Relaxed structures from a DFT study of Si on Zr's site in ZrO2 (Pca21)

They can include metastable forms and reference structures, such as a clean host or a free molecule. Learned potentials proposed many of the starting structures, and made any amorphous part.

A periodic cell (O64SiZr31, charge +2), relaxed in r2SCAN:
96
Lattice="10.5722 0 0 5.2861 -10.1442 0 5.2861 0 -10.1948" pbc="T T T"
Zr 16.009 -8.934 -10.183
Zr 13.402 -6.121 -10.157
Zr 8.101 -1.225 -10.178
Zr 18.507 -6.212 -10.096
Si 11.011 -9.209 -9.779
O 20.193 -9.937 -9.142
O 14.719 -9.958 -8.911
O 11.983 -5.253 -8.882
O 17.262 -5.192 -8.868
O 9.346 -4.881 -8.896
O 14.621 -4.843 -8.901
O 6.811 -0.102 -8.886
O 12.089 -0.103 -8.889
O 16.62 -7.836 -8.457
O 8.718 -7.291 -8.476
O 11.303 -8.059 -8.45
O 13.937 -7.241 -8.407
O 6.035 -2.819 -8.402
O 11.311 -2.837 -8.44
O 8.663 -2.172 -8.383
O 13.938 -2.131 -8.346
Zr 10.426 -6.277 -7.65
Zr 13.141 -8.901 -7.57
Zr 18.359 -8.892 -7.637
Zr 15.682 -6.224 -7.61
Zr 7.795 -3.845 -7.602
Zr 13.032 -3.836 -7.614
Zr 5.143 -1.193 -7.631
Zr 10.452 -1.177 -7.635
O 9.14 -9.954 -6.439
O 14.452 -9.97 -6.36
O 9.137 -4.916 -6.365
O 6.515 -0.171 -6.364
O 6.483 -5.234 -6.346
O 11.766 -5.24 -6.342
O 14.409 -4.872 -6.346
O 11.789 -0.169 -6.328
O 7.184 -7.917 -5.898
O 9.825 -7.303 -5.89
O 15.101 -7.29 -5.87
O 9.84 -2.223 -5.879
O 12.476 -7.913 -5.839
O 7.198 -2.863 -5.827
O 12.473 -2.852 -5.835
O 4.556 -2.171 -5.829
Zr 10.72 -8.969 -5.114
Zr 16.003 -8.957 -5.092
Zr 8.081 -6.257 -5.105
Zr 13.358 -6.233 -5.07
Zr 5.431 -3.856 -5.093
Zr 10.714 -3.867 -5.056
Zr 8.098 -1.179 -5.089
Zr 13.361 -1.172 -5.106
O 9.319 -9.95 -3.839
O 14.644 -9.957 -3.846
O 12.003 -5.26 -3.78
O 6.7 -5.249 -3.813
O 9.346 -4.924 -3.816
O 14.648 -4.879 -3.802
O 6.685 -0.205 -3.817
O 11.99 -0.205 -3.729
O 6.043 -7.918 -3.356
O 11.261 -7.935 -3.314
O 8.619 -7.298 -3.305
O 13.991 -7.289 -3.264
O 5.996 -2.872 -3.279
O 3.342 -2.221 -3.313
O 8.678 -2.229 -3.335
O 11.283 -2.885 -3.24
Zr 7.737 -8.971 -2.568
Zr 13.024 -8.967 -2.574
Zr 10.38 -6.271 -2.552
Zr 5.177 -6.237 -2.633
Zr 7.766 -3.856 -2.56
Zr 5.089 -1.19 -2.564
Zr 13.039 -3.89 -2.531
Zr 10.367 -1.135 -2.472
O 8.908 0 -1.416
O 9.015 -9.994 -1.265
O 6.492 -5.282 -1.257
O 9.134 -4.861 -1.262
O 11.72 -5.262 -1.226
O 3.856 -5.163 -1.235
O 6.356 -0.162 -1.24
O 1.02 -0.044 -1.017
O 12.561 -7.915 -0.764
O 9.69 -7.335 -0.78
O 7.192 -2.881 -0.751
O 4.511 -2.285 -0.793
O 6.991 -7.851 -0.71
O 5.465 -7.819 -0.674
O 1.92 -2.88 -0.744
O 9.824 -2.22 -0.731
Zr 5.431 -3.91 -0.001
Zr 10.711 -3.845 -0.004
Zr 8.056 -1.187 -0.014

A periodic cell (O64SiZr31, charge +1, atomic moments summing to 0.9 μB), relaxed in r2SCAN:
96
Lattice="10.5722 0 0 5.2861 -10.1442 0 5.2861 0 -10.1948" pbc="T T T"
Zr 13.399 -6.207 -10.156
Zr 18.611 -6.252 -10.109
Si 10.918 -8.778 -9.647
O 20.142 -9.77 -9.095
O 11.988 -10.09 -9.045
O 14.686 -9.945 -8.934
O 12 -5.238 -8.882
O 17.289 -5.226 -8.888
O 14.638 -4.861 -8.909
O 9.361 -4.825 -8.897
O 12.079 -0.129 -8.95
O 16.591 -7.9 -8.401
O 6.029 -2.814 -8.412
O 11.313 -2.843 -8.435
O 8.614 -2.114 -8.353
O 13.949 -2.088 -8.367
O 8.646 -7.179 -8.309
O 13.919 -7.23 -8.347
O 11.253 -7.922 -8.236
Zr 18.365 -8.907 -7.67
Zr 10.449 -1.17 -7.674
Zr 5.16 -1.133 -7.71
Zr 13.147 -8.931 -7.597
Zr 15.711 -6.231 -7.617
Zr 10.4 -6.147 -7.573
Zr 7.783 -3.833 -7.631
Zr 13.069 -3.83 -7.636
O 9.187 -9.922 -6.447
O 14.485 -9.946 -6.385
O 6.499 -5.231 -6.351
O 14.428 -4.86 -6.351
O 6.554 -0.177 -6.433
O 11.824 -0.161 -6.418
O 11.798 -5.208 -6.327
O 9.14 -4.865 -6.338
O 4.605 -2.159 -5.874
O 9.893 -2.194 -5.876
O 12.546 -7.953 -5.785
O 7.236 -7.941 -5.846
O 15.166 -7.252 -5.821
O 9.887 -7.231 -5.764
O 7.225 -2.872 -5.822
O 12.509 -2.844 -5.847
Zr 13.41 -1.161 -5.152
Zr 10.762 -8.956 -5.119
Zr 16.043 -8.97 -5.123
Zr 8.098 -6.271 -5.071
Zr 13.396 -6.239 -5.067
Zr 5.448 -3.853 -5.098
Zr 8.133 -1.188 -5.118
Zr 10.745 -3.847 -5.032
O 9.348 -9.955 -3.852
O 14.662 -9.959 -3.871
O 6.717 -0.212 -3.856
O 12.007 -0.186 -3.888
O 6.715 -5.272 -3.801
O 12.035 -5.264 -3.784
O 9.376 -4.928 -3.803
O 14.681 -4.9 -3.799
O 8.693 -2.266 -3.372
O 6.022 -7.981 -3.269
O 11.28 -7.974 -3.268
O 6.017 -2.889 -3.272
O 3.375 -2.225 -3.334
O 8.601 -7.281 -3.203
O 13.981 -7.276 -3.236
O 11.32 -2.904 -3.232
Zr 7.734 -9.056 -2.563
Zr 13.076 -8.993 -2.58
Zr 5.181 -6.279 -2.593
Zr 7.799 -3.886 -2.565
Zr 5.126 -1.188 -2.584
Zr 10.403 -6.294 -2.541
Zr 13.085 -3.902 -2.518
Zr 10.424 -1.155 -2.523
O 1.347 -0.348 -1.365
O 9.007 -0.009 -1.432
O 9.158 -9.938 -1.274
O 9.148 -4.889 -1.257
O 6.451 -0.187 -1.284
O 6.519 -5.337 -1.239
O 11.777 -5.307 -1.239
O 3.899 -5.094 -1.237
O 7.226 -2.892 -0.755
O 4.546 -2.245 -0.787
O 12.59 -7.953 -0.719
O 9.781 -7.297 -0.704
O 2 -2.968 -0.685
O 9.883 -2.224 -0.73
O 6.967 -8.054 -0.46
O 4.791 -7.686 -0.486
Zr 8.105 -1.184 -0.061
Zr 10.759 -8.966 -0.018
Zr 5.465 -3.898 -0.02
Zr 10.752 -3.887 -0.023
Zr 2.806 -1.176 -0.049

A periodic cell (O128SiZr63), relaxed in r2SCAN:
192
Lattice="0 10.1442 10.1948 0 10.1442 -10.1948 -10.5722 10.1442 0" pbc="T T T"
O -0.969 10.467 -9.213
O -3.832 15.007 -8.932
O -6.495 15.394 -8.909
O -7.185 18.08 -8.35
O -1.937 13.057 -8.321
Zr -0.115 9.048 -7.779
Zr -2.803 11.363 -7.661
Zr -5.45 14.029 -7.637
Zr -8.095 16.381 -7.629
O -1.396 10.342 -6.481
O -4.069 15.025 -6.373
O -6.721 15.389 -6.355
O -9.337 20.102 -6.403
O -0.694 7.968 -5.863
O -3.363 17.411 -5.854
O -8.669 22.509 -5.897
O -3.353 12.323 -5.831
O -5.999 13.02 -5.801
O -0.707 13.008 -5.84
O -8.634 17.395 -5.82
O -5.988 18.093 -5.817
Zr -2.455 8.965 -5.151
Zr -5.133 11.307 -5.091
Zr -7.784 14.02 -5.076
Zr -2.478 14.023 -5.109
Zr -10.43 16.425 -5.097
Zr -5.12 16.391 -5.097
Zr -7.767 19.095 -5.111
Zr -10.401 21.459 -5.131
O -1.225 10.323 -3.873
O -1.202 5.239 -3.797
O -3.857 9.936 -3.827
O -6.502 10.33 -3.793
O -9.154 15.024 -3.801
O -3.855 15.021 -3.826
O -6.503 15.384 -3.813
O -1.212 15.37 -3.821
O -9.153 20.095 -3.84
O -3.871 20.085 -3.825
O -6.515 20.47 -3.818
O -9.149 25.165 -3.818
O -1.909 18.044 -3.356
O -1.929 7.924 -3.322
O -4.585 12.328 -3.278
O -1.938 13.005 -3.284
O -9.863 17.404 -3.275
O -4.582 17.396 -3.283
O -7.237 18.08 -3.287
O -9.873 22.469 -3.304
O -7.24 23.161 -3.296
O -7.26 13.017 -3.223
Zr -0.178 8.952 -2.577
Zr -2.82 11.316 -2.567
Zr -0.164 14.015 -2.556
Zr -2.8 16.398 -2.569
Zr -5.469 19.094 -2.556
Zr -8.105 21.466 -2.561
Zr -0.152 3.843 -2.529
Zr -2.788 6.23 -2.541
Zr -5.462 8.941 -2.545
Zr -8.168 11.349 -2.451
Zr -5.459 14.018 -2.55
Zr -8.095 16.388 -2.55
O -1.726 20.207 -1.479
O -4.107 9.96 -1.267
O -1.449 10.305 -1.297
O -4.086 15.01 -1.267
O -6.716 15.389 -1.264
O -1.441 15.385 -1.273
O -9.391 20.09 -1.273
O -4.213 20.124 -1.256
O -6.782 20.461 -1.261
O -9.362 25.19 -1.267
O -1.421 5.125 -1.241
O -6.819 10.265 -1.241
O -9.361 14.991 -1.245
O -0.73 7.901 -0.774
O -3.373 17.412 -0.768
O -6.02 23.168 -0.752
O -8.678 27.64 -0.801
O -3.337 7.24 -0.736
O -5.978 7.931 -0.706
O -3.36 12.334 -0.734
O -6.039 12.979 -0.741
O -0.72 13.015 -0.733
O -8.647 17.388 -0.73
O -0.736 18.049 -0.73
O -6.026 18.074 -0.737
O -8.659 22.491 -0.745
O -3.373 22.462 -0.732
O -0.639 2.577 -0.641
O -8.703 12.308 -0.56
Zr -2.456 3.796 0.027
Zr -5.109 6.225 -0.012
Zr -2.483 8.945 -0.013
Zr -5.122 11.325 0.008
Zr -7.763 14.042 0.026
Zr -2.49 14.03 -0.006
Zr -10.406 16.387 0.005
Zr -5.123 16.398 -0.015
Zr -7.783 19.085 0.002
Zr -2.517 19.102 -0.024
Zr -10.415 21.472 -0.01
Zr -5.167 21.48 0.002
Zr -7.773 24.177 -0.009
Zr -10.416 26.547 -0.01
Zr -7.745 8.91 0.078
Si -10.24 11.504 0.122
O -1.175 5.234 1.293
O -9.066 10.021 1.252
O -3.83 9.954 1.281
O -6.441 10.317 1.305
O -1.209 10.321 1.255
O -9.123 15.034 1.303
O -3.838 15.056 1.283
O -6.482 15.404 1.284
O -1.208 15.433 1.288
O -9.138 20.109 1.288
O -3.813 20.145 1.277
O -6.491 20.459 1.29
O -9.141 25.179 1.286
O -9.885 12.313 1.667
O -4.553 7.247 1.809
O -1.911 7.931 1.788
O -4.56 12.352 1.803
O -7.205 13.039 1.838
O -1.926 13.033 1.815
O -9.842 17.422 1.799
O -4.538 17.445 1.79
O -7.203 18.091 1.826
O -1.899 18.185 1.83
O -9.861 22.483 1.818
O -4.579 22.496 1.822
O -7.213 23.153 1.806
O -9.809 27.605 1.771
Zr -2.785 6.237 2.537
Zr -0.156 8.962 2.536
Zr -8.043 11.328 2.533
Zr -2.792 11.334 2.54
Zr -0.162 14.034 2.547
Zr -2.781 16.441 2.541
Zr -0.129 3.872 2.553
Zr -5.399 8.939 2.561
Zr -5.426 14.046 2.555
Zr -8.086 16.415 2.566
Zr -5.436 19.106 2.555
Zr -8.087 21.474 2.552
O -1.425 5.245 3.829
O -4.06 9.971 3.822
O -6.704 10.326 3.829
O -1.42 10.328 3.798
O -9.363 15.046 3.838
O -4.062 15.052 3.825
O -6.707 15.407 3.831
O -1.433 15.407 3.836
O -4.057 20.104 3.82
O -6.71 20.476 3.839
O -9.369 25.18 3.837
O -9.352 20.094 3.862
O -0.716 7.942 4.32
O -3.357 12.345 4.363
O -6.002 13.021 4.361
O -0.715 13.015 4.36
O -8.634 17.418 4.383
O -3.356 17.422 4.353
O -5.993 18.103 4.371
O -8.636 22.483 4.356
Zr -2.469 8.955 5.086
Zr -5.132 11.326 5.092
Zr -7.773 14.036 5.085
Zr -2.476 14.031 5.101
Zr -10.422 16.423 5.116
Zr -5.121 16.409 5.104
Zr -7.768 19.119 5.126
Zr -10.414 21.471 5.093
O -1.205 10.331 6.327
O -3.85 15.033 6.372
O -6.504 15.396 6.368
O -9.134 20.085 6.484
O -4.607 12.344 6.896
O -1.927 13.021 6.934
O -9.87 17.416 6.916
O -4.565 17.391 6.934
O -7.193 18.07 6.896
O -9.85 22.507 6.872
Zr -2.84 11.322 7.63
Zr -5.459 14.038 7.635
Zr -8.113 16.406 7.622
Zr -0.204 9.007 7.712
O -4.075 15.009 8.915
O -6.731 15.411 8.926
O -9.744 20.45 9.051

A periodic cell (O128SiZr63, charge +2), relaxed in r2SCAN:
192
Lattice="0 10.1442 10.1948 0 10.1442 -10.1948 -10.5722 10.1442 0" pbc="T T T"
O -1.011 10.479 -9.158
O -3.821 15.007 -8.918
O -6.494 15.372 -8.915
O -9.033 19.972 -8.777
O -1.871 13.011 -8.368
O -7.156 18.027 -8.367
Zr -0.103 8.976 -7.701
Zr -2.808 11.36 -7.648
Zr -5.447 14.026 -7.645
Zr -8.095 16.367 -7.634
O -1.417 10.318 -6.467
O -4.064 15.027 -6.371
O -6.712 15.401 -6.359
O -9.364 20.131 -6.337
O -8.743 22.565 -6.013
O -0.745 12.981 -5.887
O -0.695 7.961 -5.834
O -3.37 12.332 -5.849
O -6.001 13.023 -5.846
O -8.641 17.406 -5.826
O -3.355 17.41 -5.833
O -5.995 18.104 -5.799
Zr -2.474 8.958 -5.133
Zr -5.136 11.328 -5.108
Zr -7.78 14.027 -5.105
Zr -2.487 14.018 -5.113
Zr -10.422 16.413 -5.09
Zr -5.116 16.403 -5.114
Zr -7.785 19.099 -5.089
Zr -10.426 21.464 -5.106
O -1.24 10.324 -3.859
O -1.204 5.239 -3.802
O -3.873 9.946 -3.82
O -6.517 10.326 -3.812
O -9.142 15.021 -3.776
O -3.872 15.019 -3.831
O -6.506 15.407 -3.823
O -1.234 15.367 -3.816
O -9.159 20.103 -3.81
O -3.863 20.086 -3.815
O -6.514 20.458 -3.815
O -9.157 25.17 -3.797
O -1.936 7.927 -3.302
O -4.573 12.345 -3.304
O -7.164 12.99 -3.35
O -1.932 12.994 -3.304
O -9.86 17.396 -3.256
O -4.573 17.396 -3.278
O -7.241 18.072 -3.27
O -1.887 18.066 -3.309
O -9.863 22.492 -3.33
O -7.242 23.138 -3.319
Zr -0.155 3.849 -2.554
Zr -0.179 8.957 -2.578
Zr -8.042 11.314 -2.602
Zr -2.827 11.318 -2.567
Zr -5.441 14.067 -2.637
Zr -2.801 16.399 -2.572
Zr -5.47 19.094 -2.55
Zr -2.793 6.223 -2.54
Zr -5.459 8.906 -2.547
Zr -0.171 14.017 -2.539
Zr -8.093 16.393 -2.529
Zr -8.103 21.465 -2.54
O -1.656 20.27 -1.411
O -4.061 9.9 -1.264
O -6.771 10.191 -1.287
O -1.448 10.315 -1.284
O -4.111 14.99 -1.27
O -6.705 15.35 -1.252
O -1.456 15.392 -1.265
O -9.39 20.076 -1.255
O -4.184 20.103 -1.251
O -6.771 20.453 -1.257
O -9.378 25.199 -1.252
O -1.423 5.128 -1.245
O -9.381 14.933 -1.174
O -9.606 10.608 -1.002
O -0.722 7.91 -0.772
O -3.492 12.363 -0.761
O -7.647 12.466 -0.805
O -6.207 12.831 -0.803
O -3.362 17.392 -0.764
O -8.689 22.497 -0.758
O -6.034 23.145 -0.763
O -8.697 27.676 -0.8
O -0.672 2.587 -0.721
O -3.326 7.214 -0.718
O -5.969 7.909 -0.704
O -0.769 12.992 -0.746
O -8.639 17.345 -0.693
O -6.032 18.066 -0.734
O -0.707 18.099 -0.695
O -3.368 22.468 -0.74
Zr -2.488 3.827 0.022
Zr -5.118 6.217 0
Zr -2.46 8.915 -0.011
Zr -5.058 11.174 0.044
Zr -2.506 14.025 -0.001
Zr -10.436 16.411 0.03
Zr -5.112 16.409 -0.015
Zr -7.79 19.089 0.009
Zr -2.527 19.088 -0.021
Zr -10.422 21.465 0.002
Zr -5.154 21.473 0
Zr -7.777 24.169 -0.008
Zr -10.428 26.543 0.004
Zr -7.743 8.914 0.094
Si -10.549 11.471 0.121
Zr -7.807 14.246 0.2
O -1.178 5.218 1.301
O -3.837 9.928 1.287
O -6.458 10.302 1.307
O -1.22 10.319 1.273
O -9.74 12.353 1.327
O -3.856 15.045 1.284
O -6.485 15.44 1.314
O -1.23 15.415 1.279
O -9.14 20.116 1.3
O -3.803 20.142 1.286
O -6.486 20.459 1.286
O -9.148 25.163 1.284
O -9.161 15.111 1.402
O -4.55 7.235 1.834
O -1.903 7.923 1.79
O -4.569 12.333 1.776
O -1.936 13.022 1.806
O -7.196 13.057 1.848
O -9.851 17.456 1.814
O -4.538 17.45 1.776
O -7.213 18.115 1.841
O -1.901 18.175 1.828
O -9.868 22.485 1.82
O -4.557 22.506 1.8
O -7.214 23.145 1.801
O -9.845 27.527 1.821
Zr -2.783 6.246 2.547
Zr -8.063 11.3 2.522
Zr -0.168 14.035 2.543
Zr -2.794 16.434 2.543
Zr -0.137 3.874 2.575
Zr -5.418 8.909 2.589
Zr -0.163 8.979 2.559
Zr -2.795 11.335 2.56
Zr -5.426 14.013 2.585
Zr -5.433 19.112 2.554
Zr -8.09 21.478 2.557
Zr -8.094 16.49 2.652
O -1.421 5.221 3.822
O -4.069 9.966 3.832
O -6.731 10.321 3.83
O -1.431 10.337 3.828
O -4.072 15.054 3.831
O -6.727 15.39 3.847
O -1.435 15.406 3.833
O -4.07 20.109 3.829
O -6.712 20.473 3.838
O -9.366 25.168 3.846
O -9.393 15.068 3.879
O -9.361 20.1 3.886
O -0.731 7.94 4.338
O -3.377 12.357 4.345
O -6.023 13.005 4.367
O -0.717 13.011 4.356
O -8.663 17.428 4.42
O -3.368 17.423 4.351
O -6.019 18.08 4.352
O -8.637 22.474 4.369
Zr -2.471 8.963 5.1
Zr -5.136 11.322 5.106
Zr -7.798 14.028 5.09
Zr -2.482 14.034 5.096
Zr -10.447 16.426 5.148
Zr -5.131 16.395 5.112
Zr -7.766 19.115 5.118
Zr -10.418 21.488 5.113
O -1.196 10.328 6.359
O -3.852 15.017 6.377
O -6.514 15.386 6.374
O -9.147 20.04 6.516
O -4.594 12.339 6.899
O -1.9 12.998 6.902
O -9.891 17.412 6.95
O -4.562 17.371 6.934
O -7.188 18.06 6.885
O -9.776 22.513 6.899
Zr -2.829 11.323 7.637
Zr -5.469 14.026 7.633
Zr -8.119 16.406 7.635
Zr -0.205 9.004 7.728
O -4.085 14.998 8.924
O -6.745 15.404 8.928

A periodic cell (O128SiZr63, charge +4), relaxed in r2SCAN:
192
Lattice="0 10.1442 10.1948 0 10.1442 -10.1948 -10.5722 10.1442 0" pbc="T T T"
O -1.076 10.237 -8.993
O -9.255 20.099 -9.033
O -3.9 15.049 -8.889
O -6.523 15.39 -8.93
O -1.888 13.014 -8.42
O -7.247 18.107 -8.391
Zr -5.462 14.027 -7.655
Zr -8.091 16.372 -7.676
Zr -0.148 8.873 -7.609
Zr -2.78 11.342 -7.648
O -1.425 10.303 -6.414
O -4.076 15.031 -6.366
O -6.708 15.406 -6.385
O -9.334 20.1 -6.427
O -8.702 22.515 -5.986
O -3.365 12.333 -5.877
O -5.994 13.015 -5.873
O -0.748 12.999 -5.872
O -8.65 17.414 -5.858
O -0.71 7.948 -5.797
O -3.354 17.416 -5.808
O -6 18.099 -5.83
Zr -7.749 14.016 -5.151
Zr -2.5 8.939 -5.112
Zr -5.117 11.325 -5.133
Zr -2.5 14.014 -5.102
Zr -10.39 16.399 -5.135
Zr -5.123 16.405 -5.117
Zr -7.765 19.096 -5.116
Zr -10.413 21.457 -5.137
O -6.494 10.303 -3.861
O -1.227 10.318 -3.852
O -9.151 20.091 -3.859
O -1.202 5.284 -3.833
O -3.87 9.942 -3.83
O -9.129 15.021 -3.842
O -3.876 15.015 -3.829
O -6.505 15.399 -3.841
O -1.227 15.378 -3.818
O -3.837 20.095 -3.815
O -6.488 20.447 -3.837
O -9.139 25.154 -3.821
O -7.151 12.982 -3.385
O -1.946 7.928 -3.273
O -4.559 12.333 -3.315
O -1.934 12.997 -3.298
O -9.842 17.378 -3.273
O -4.563 17.39 -3.27
O -7.206 18.083 -3.282
O -9.84 22.475 -3.344
O -7.193 23.117 -3.318
O -1.907 18.1 -3.235
Zr -0.082 3.945 -2.7
Zr -7.983 11.275 -2.669
Zr -5.433 14.055 -2.65
Zr -5.426 8.906 -2.593
Zr -0.169 8.944 -2.595
Zr -2.801 11.306 -2.569
Zr -0.159 13.998 -2.56
Zr -8.066 16.413 -2.553
Zr -2.796 16.382 -2.563
Zr -5.423 19.1 -2.561
Zr -8.081 21.439 -2.567
Zr -2.784 6.213 -2.525
O -4.017 9.863 -1.279
O -6.663 10.222 -1.338
O -1.413 10.295 -1.282
O -4.093 14.971 -1.28
O -6.69 15.349 -1.278
O -1.43 15.388 -1.272
O -9.344 20.044 -1.288
O -3.984 20.081 -1.272
O -6.679 20.456 -1.287
O -9.361 25.154 -1.282
O -1.38 4.93 -1.247
O -9.369 14.918 -1.238
O -0.728 7.86 -0.791
O -3.488 12.337 -0.759
O -7.669 12.434 -0.837
O -6.228 12.816 -0.811
O -0.758 12.973 -0.755
O -8.65 22.456 -0.766
O -8.652 27.565 -0.767
O -3.301 7.165 -0.683
O -5.972 7.914 -0.741
O -8.61 17.321 -0.69
O -3.319 17.358 -0.72
O -5.98 18.079 -0.741
O -0.666 18.149 -0.702
O -3.215 22.47 -0.732
O -5.967 23.139 -0.737
Zr -5.149 6.232 -0.01
Zr -7.723 8.905 -0.035
Zr -2.451 8.91 -0.016
Si -10.472 10.604 0.021
Zr -5.051 11.155 0.011
Zr -2.489 14.009 -0.009
Zr -10.421 16.386 0.011
Zr -5.102 16.39 -0.02
Zr -7.749 19.087 -0.014
Zr -2.485 19.051 0.014
Zr -10.402 21.441 -0.018
Zr -5.087 21.455 -0.013
Zr -7.773 24.143 -0.018
Zr -10.415 26.508 -0.023
Zr -2.62 3.913 0.101
Zr -7.807 14.236 0.136
O -10.148 12.275 0.277
O -1.269 5.286 1.29
O -3.864 9.913 1.267
O -6.53 10.308 1.256
O -1.214 10.31 1.269
O -3.878 14.998 1.274
O -9.205 15.059 1.345
O -6.51 15.419 1.284
O -1.228 15.379 1.262
O -9.127 20.094 1.268
O -3.794 20.121 1.282
O -6.459 20.461 1.252
O -9.156 25.152 1.251
O -9.874 12.367 1.737
O -4.601 7.254 1.837
O -1.933 7.965 1.833
O -4.592 12.295 1.789
O -7.24 13.037 1.822
O -1.94 13.007 1.82
O -9.878 17.418 1.81
O -4.565 17.403 1.787
O -7.222 18.111 1.836
O -1.946 18.083 1.836
O -9.861 22.464 1.809
O -4.522 22.521 1.756
O -7.217 23.155 1.812
O -9.87 27.504 1.809
Zr -8.054 11.288 2.506
Zr -2.798 11.314 2.545
Zr -0.158 14.014 2.53
Zr -2.815 16.367 2.538
Zr -5.423 19.092 2.538
Zr -8.084 21.458 2.535
Zr -0.227 3.975 2.596
Zr -2.827 6.302 2.567
Zr -5.452 8.939 2.565
Zr -0.154 8.97 2.557
Zr -5.442 13.989 2.561
Zr -8.098 16.456 2.608
O -1.447 5.257 3.836
O -4.066 9.954 3.825
O -6.718 10.334 3.808
O -1.414 10.347 3.846
O -4.07 15.008 3.831
O -6.725 15.375 3.826
O -1.423 15.386 3.819
O -9.349 20.1 3.836
O -4.064 20.102 3.816
O -6.699 20.461 3.803
O -9.343 25.161 3.802
O -9.388 15.052 3.853
O -0.712 7.953 4.384
O -3.342 12.334 4.358
O -5.999 12.995 4.365
O -0.676 13.032 4.41
O -8.654 17.41 4.383
O -3.361 17.391 4.354
O -5.993 18.068 4.354
O -8.635 22.451 4.384
Zr -2.47 8.967 5.103
Zr -5.105 11.316 5.106
Zr -7.779 14.009 5.077
Zr -2.473 14.019 5.09
Zr -10.429 16.401 5.124
Zr -5.117 16.372 5.097
Zr -7.746 19.089 5.066
Zr -10.402 21.467 5.109
O -1.196 10.315 6.413
O -3.827 14.99 6.39
O -6.494 15.367 6.366
O -9.133 20.051 6.391
O -4.503 12.317 6.93
O -1.827 12.997 6.945
O -4.538 17.34 6.939
O -9.854 17.384 6.929
O -7.188 18.062 6.889
O -9.782 22.469 7.014
Zr -0.127 8.935 7.621
Zr -2.756 11.328 7.646
Zr -5.443 14.003 7.629
Zr -8.075 16.365 7.623
O -4.095 15.003 8.94
O -6.724 15.367 8.914
O -1.215 10.445 9.032
O -9.363 20.25 8.991
